Crystal record: CsHfSb (P4/nmm)

CsHfSb was derived from RbMnBi (P4/nmm) by replacing Bi by Sb, then replacing Rb by Cs, then replacing Mn by Hf.

We optimised the atoms and lattice with plane-wave PBEsol in GPAW, keeping the symmetry. We then ran TASK (VASP) on the result. For comparison we relaxed it with the machine-learned potential SevenNet-l3i5.

Computing times, on virtual CPUs of a shared AMD EPYC server
Method | k-points | One run
PBEsol (GPAW) | 8×8×4 | 1.9 min on 4 CPUs
r2SCAN+rVV10 (VASP) | 8×8×4 | not given
TASK (VASP) | 8×8×4 | not given
HSE06 (VASP) | 5×5×3 | not given
SevenNet-l3i5 | n/a | under 1 s on 1 CPU
One run is the wall time to compute the 6-atom cell from scratch, at fixed geometry with those k-points, plus any analysis of its bands, orbitals and charges, which differs between methods.

The cell's proportions changed by 40% as it relaxed. TASK is a meta-GGA for band gaps, whose exchange depends strongly on the kinetic energy density, with LDA correlation. The density of states is a broadened average over interpolated bands, and can be 20% or more from the value at the Fermi level itself.

The crystal is tetragonal (P4/nmm). Its primitive cell in extended XYZ format, in Å:
6
Lattice="4.539 0 0 0 4.539 0 0 0 12.5909" pbc="T T T"
Hf 0 0 0
Hf 2.269 2.269 0
Cs 0 2.269 3.771
Cs 2.269 0 8.82
Sb 0 2.269 10.82
Sb 2.269 0 1.77

At 0 K, SevenNet-l3i5 finds almost no stiffness against one strain.

Method | Formation energy (eV/atom) | Volume per atom (Å³) | Density of states at E_F (states/eV per atom)
PBEsol | −0.313 | 43.23 | 1.06
SevenNet-l3i5 | −0.391 | 42.85 | n/a
TASK | n/a | n/a | 0.85

It has no band gap in PBEsol. Local-orbital LDA in the program SIESTA has no result, as it relaxes the crystal to another structure.